Relaxed structures: In3Cu5O4

In In3Cu5O4, every Cu atom was replaced by Li or Ag. Each began in the structure of In3Cu5O4, and the atoms and the lattice relaxed within its symmetry.

In3Cu5O4 (C2/m), unstable to distortion according to a learned potential, relaxed in PBEsol (Quantum ESPRESSO):
{"group": "C2/m", "cell": {"a": 10.11, "b": 5.798, "c": 7.634, "beta": 120.86}, "sites": [["Cu", "2b", 0, 0.5, 0], ["Cu", "4e", 0.25, 0.25, 0], ["Cu", "4f", 0.25, 0.25, 0.5], ["In", "2a", 0, 0, 0], ["In", "2c", 0, 0, 0.5], ["In", "2d", 0, 0.5, 0.5], ["O", "4i", 0.1203, 0.5, 0.8821], ["O", "4i", 0.1533, 0, 0.3421]]}

In3Ag5O4 (C2/m), unstable to distortion according to a learned potential, relaxed in PBEsol (Quantum ESPRESSO):
{"group": "C2/m", "cell": {"a": 10.601, "b": 6.158, "c": 8.094, "beta": 123.44}, "sites": [["Ag", "2b", 0, 0.5, 0], ["Ag", "4e", 0.25, 0.25, 0], ["Ag", "4f", 0.25, 0.25, 0.5], ["In", "2a", 0, 0, 0], ["In", "2c", 0, 0, 0.5], ["In", "2d", 0, 0.5, 0.5], ["O", "4i", 0.0998, 0.5, 0.8375], ["O", "4i", 0.1065, 0, 0.3184]]}
